Relaxed structures: Pb4CdTe5

Films of Pb4CdTe5 with (110) faces were cut to different thicknesses. Each has the bulk's composition, and bare surfaces. Indices refer to the conventional cell of the ordered crystal (I4/m). On the cubic axes of the simpler crystal in which Cd and Pb aren't told apart, (110) is of the type {210}. The in-plane lattice was held at the bulk's, and all atoms relaxed.

The (110) surface of Pb4CdTe5 (I4/m), 7.1 Å film, relaxed in r2SCAN:
10
Lattice="6.4856 0 0 -3.2428 7.1918 0 0 0 18.6068" pbc="T T F"
Pb 0 5.768 6.676
Te 3.243 6.016 6.763
Te 0 2.975 7.793
Pb 3.243 3.161 7.975
Cd 0 0 9.303
Te 3.243 0 9.303
Pb 0 4.031 10.632
Te 3.243 4.217 10.814
Te 0 1.176 11.844
Pb 3.243 1.424 11.931

The (110) surface of Pb4CdTe5 (I4/m), 7.1 Å film, relaxed in PBEsol:
10
Lattice="6.3899 0 0 -3.195 7.0921 0 0 0 18.6068" pbc="T T F"
Pb 0 5.637 6.706
Te 3.195 5.928 6.771
Te 0 2.835 7.778
Pb 3.195 3.115 8.032
Cd 0 0 9.303
Te 3.195 0 9.303
Pb 0 3.977 10.575
Te 3.195 4.257 10.829
Te 0 1.164 11.836
Pb 3.195 1.455 11.901

The (110) surface of Pb4CdTe5 (I4/m), 14.2 Å film, relaxed in r2SCAN:
20
Lattice="6.4856 0 0 -3.2428 7.1918 0 0 0 25.6889" pbc="T T F"
Pb 0 5.794 6.65
Te 3.243 6.121 6.711
Te 0 2.994 7.771
Pb 3.243 3.262 7.819
Cd 0 0.072 9.316
Te 3.243 0.101 9.253
Pb 0 4.359 10.57
Te 3.243 4.371 10.661
Te 0 1.374 11.936
Pb 3.243 1.425 12.126
Pb 3.243 5.767 13.563
Te 0 5.818 13.752
Te 3.243 2.82 15.028
Pb 0 2.833 15.118
Cd 0 7.119 16.373
Te 3.243 7.091 16.435
Pb 3.243 3.929 17.87
Te 0 4.198 17.918
Te 3.243 1.07 18.978
Pb 0 1.397 19.039

The (110) surface of Pb4CdTe5 (I4/m), 14.2 Å film, relaxed in PBEsol:
20
Lattice="6.3899 0 0 -3.195 7.0921 0 0 0 25.6889" pbc="T T F"
Pb 0 5.634 6.733
Te 3.195 6.012 6.782
Te 0 2.851 7.866
Pb 3.195 3.169 7.895
Te 3.195 0.095 9.288
Cd 0 0.081 9.369
Pb 0 4.297 10.634
Te 3.195 4.345 10.695
Te 0 1.369 12
Pb 3.195 1.42 12.123
Pb 3.195 5.672 13.566
Te 0 5.724 13.689
Te 3.195 2.747 14.994
Pb 0 2.795 15.055
Cd 0 7.011 16.32
Te 3.195 6.997 16.401
Pb 3.195 3.923 17.793
Te 0 4.241 17.822
Te 3.195 1.08 18.907
Pb 0 1.458 18.956

The (110) surface of Pb4CdTe5 (I4/m), 21.2 Å film, relaxed in r2SCAN:
30
Lattice="6.4856 0 0 -3.2428 7.1918 0 0 0 32.771" pbc="T T F"
Pb 0 5.791 6.602
Te 3.243 6.119 6.671
Te 0 2.991 7.739
Pb 3.243 3.267 7.788
Cd 0 0.128 9.248
Te 3.243 0.096 9.205
Pb 0 4.41 10.54
Te 3.243 4.38 10.621
Te 0 1.368 11.929
Pb 3.243 1.496 12.103
Pb 3.243 5.791 13.564
Te 0 5.827 13.665
Pb 0 2.883 14.921
Te 3.243 2.749 15.027
Te 0 0 16.385
Cd 3.243 0 16.385
Te 0 4.443 17.744
Pb 3.243 4.309 17.85
Te 3.243 1.365 19.106
Pb 0 1.4 19.207
Pb 0 5.696 20.668
Te 3.243 5.824 20.842
Te 0 2.812 22.149
Pb 3.243 2.782 22.231
Cd 3.243 7.064 23.523
Te 0 7.096 23.566
Pb 0 3.924 24.983
Te 3.243 4.201 25.032
Te 0 1.073 26.1
Pb 3.243 1.401 26.169

The (110) surface of Pb4CdTe5 (I4/m), 21.2 Å film, relaxed in PBEsol:
30
Lattice="6.3899 0 0 -3.195 7.0921 0 0 0 32.771" pbc="T T F"
Pb 0 5.641 6.733
Te 3.195 6.001 6.78
Te 0 2.855 7.87
Pb 3.195 3.166 7.911
Cd 0 0.1 9.343
Te 3.195 0.087 9.296
Pb 0 4.323 10.639
Te 3.195 4.341 10.703
Te 0 1.346 12.007
Pb 3.195 1.472 12.159
Pb 3.195 5.675 13.61
Te 0 5.737 13.678
Pb 0 2.824 14.912
Te 3.195 2.7 15.051
Te 0 0 16.385
Cd 3.195 0 16.385
Te 0 4.392 17.72
Pb 3.195 4.268 17.859
Te 3.195 1.355 19.093
Pb 0 1.417 19.161
Pb 0 5.62 20.612
Te 3.195 5.746 20.764
Te 0 2.751 22.068
Pb 3.195 2.769 22.132
Cd 3.195 6.992 23.428
Te 0 7.005 23.475
Pb 0 3.926 24.86
Te 3.195 4.237 24.901
Te 0 1.091 25.991
Pb 3.195 1.451 26.038
